Relaxed structures: GaN

In GaN, one N atom in 27 was replaced by Cl or Br. All runs used one cell of 54 atoms, in which the atoms and the lattice relaxed.

GaN (Fm-3m), relaxed in r2SCAN+D4:
{"group": "Fm-3m", "cell": {"a": 4.204}, "sites": [["Ga", "4a", 0, 0, 0], ["N", "4b", 0, 0, 0.5]]}

Cl substituting for N in GaN (Fm-3m), 1 in 27, relaxed in r2SCAN:
{"group": "Fm-3m", "cell": {"a": 12.814}, "sites": [["Cl", "4b", 0, 0, 0.5], ["Ga", "4a", 0, 0, 0], ["Ga", "24e", 0, 0, 0.3156], ["Ga", "32f", 0.1668, 0.1668, 0.3332], ["Ga", "48h", 0, 0.1677, 0.1677], ["N", "24e", 0, 0, 0.1632], ["N", "32f", 0.1665, 0.1665, 0.1665], ["N", "48i", 0, 0.1664, 0.3336]]}

Cl substituting for N in GaN (Fm-3m), 1 in 27, relaxed in PBEsol:
{"group": "Fm-3m", "cell": {"a": 12.817}, "sites": [["Cl", "4b", 0, 0, 0.5], ["Ga", "4a", 0, 0, 0], ["Ga", "24e", 0, 0, 0.3156], ["Ga", "32f", 0.1667, 0.1667, 0.3333], ["Ga", "48h", 0, 0.1677, 0.1677], ["N", "24e", 0, 0, 0.163], ["N", "32f", 0.1664, 0.1664, 0.1664], ["N", "48i", 0, 0.1661, 0.3339]]}

Cl substituting for N in GaN (Fm-3m), 1 in 27, relaxed in r2SCAN+D4:
{"group": "Fm-3m", "cell": {"a": 12.771}, "sites": [["Cl", "4b", 0, 0, 0.5], ["Ga", "4a", 0, 0, 0], ["Ga", "24e", 0, 0, 0.3157], ["Ga", "32f", 0.1667, 0.1667, 0.3333], ["Ga", "48h", 0, 0.1677, 0.1677], ["N", "24e", 0, 0, 0.1632], ["N", "32f", 0.1665, 0.1665, 0.1665], ["N", "48i", 0, 0.1664, 0.3336]]}

Br substituting for N in GaN (Fm-3m), 1 in 27, relaxed in r2SCAN:
{"group": "Fm-3m", "cell": {"a": 12.854}, "sites": [["Br", "4b", 0, 0, 0.5], ["Ga", "4a", 0, 0, 0], ["Ga", "24e", 0, 0, 0.3127], ["Ga", "32f", 0.1668, 0.1668, 0.3332], ["Ga", "48h", 0, 0.1682, 0.1682], ["N", "24e", 0, 0, 0.1625], ["N", "32f", 0.1665, 0.1665, 0.1665], ["N", "48i", 0, 0.1674, 0.3326]]}

Br substituting for N in GaN (Fm-3m), 1 in 27, relaxed in PBEsol:
{"group": "Fm-3m", "cell": {"a": 12.858}, "sites": [["Br", "4b", 0, 0, 0.5], ["Ga", "4a", 0, 0, 0], ["Ga", "24e", 0, 0, 0.3126], ["Ga", "32f", 0.1668, 0.1668, 0.3332], ["Ga", "48h", 0, 0.1681, 0.1681], ["N", "24e", 0, 0, 0.1621], ["N", "32f", 0.1664, 0.1664, 0.1664], ["N", "48i", 0, 0.167, 0.333]]}

Br substituting for N in GaN (Fm-3m), 1 in 27, relaxed in r2SCAN+D4:
{"group": "Fm-3m", "cell": {"a": 12.811}, "sites": [["Br", "4b", 0, 0, 0.5], ["Ga", "4a", 0, 0, 0], ["Ga", "24e", 0, 0, 0.3128], ["Ga", "32f", 0.1668, 0.1668, 0.3332], ["Ga", "48h", 0, 0.1681, 0.1681], ["N", "24e", 0, 0, 0.1624], ["N", "32f", 0.1665, 0.1665, 0.1665], ["N", "48i", 0, 0.1673, 0.3327]]}
